Relaxed structures: NbW2Mo3

Films of NbW2Mo3 with (010) faces were cut to different thicknesses. Each has the bulk's composition, and bare surfaces. Indices refer to the conventional cell of the ordered crystal (Amm2). The in-plane lattice was held at the bulk's, and all atoms relaxed.

The (010) surface of NbW2Mo3 (Amm2), 4.5 Å film, relaxed in PBE (Quantum ESPRESSO):
12
Lattice="13.5016 0 0 0 3.1854 0 0 0 15.2621" pbc="T T F"
Nb 2.246 0 6.357
W 4.538 1.593 6.595
Mo 13.471 1.593 6.587
Mo 6.81 0 6.67
Mo 11.195 0 6.663
W 8.996 1.593 6.714
W 2.245 1.593 8.548
Mo 0.059 0 8.592
Mo 4.444 0 8.599
Mo 6.72 1.593 8.675
W 11.289 1.593 8.667
Nb 8.996 0 8.905

The (010) surface of NbW2Mo3 (Amm2), 6.8 Å film, relaxed in PBE (Quantum ESPRESSO):
18
Lattice="13.5016 0 0 0 3.1854 0 0 0 17.5241" pbc="T T F"
Nb 2.244 0 6.502
W 9.001 1.593 6.549
Mo 6.762 0 6.578
Mo 11.243 0 6.591
W 4.552 1.593 6.608
Mo 13.454 1.593 6.612
Mo -0.001 0 8.762
Mo 4.51 0 8.762
Nb 8.988 0 8.762
W 2.251 1.593 8.762
Mo 6.738 1.593 8.762
W 11.264 1.593 8.762
Mo 6.762 0 10.946
Mo 11.243 0 10.933
W 4.552 1.593 10.916
Mo 13.454 1.593 10.912
Nb 2.244 0 11.022
W 9.001 1.593 10.975

The (010) surface of NbW2Mo3 (Amm2), 9.0 Å film, relaxed in PBE (Quantum ESPRESSO):
24
Lattice="13.5016 0 0 0 3.1854 0 0 0 19.7862" pbc="T T F"
Nb 2.257 0 6.463
Mo 6.779 0 6.604
Mo 11.206 0 6.6
W 4.557 1.593 6.616
W 9.006 1.593 6.591
Mo 13.457 1.593 6.618
Mo 4.515 0 8.749
Mo 13.493 0 8.726
W 2.253 1.593 8.707
Nb 8.988 0 8.811
Mo 6.736 1.593 8.781
W 11.263 1.593 8.769
Nb 2.237 0 10.975
Mo 11.266 0 11.037
W 4.513 1.593 11.017
Mo 13.487 1.593 11.005
Mo 6.742 0 11.06
W 9.004 1.593 11.079
Mo 0.028 0 13.183
Mo 4.455 0 13.186
W 2.256 1.593 13.195
Mo 6.706 1.593 13.169
W 11.307 1.593 13.171
Nb 9.008 0 13.323
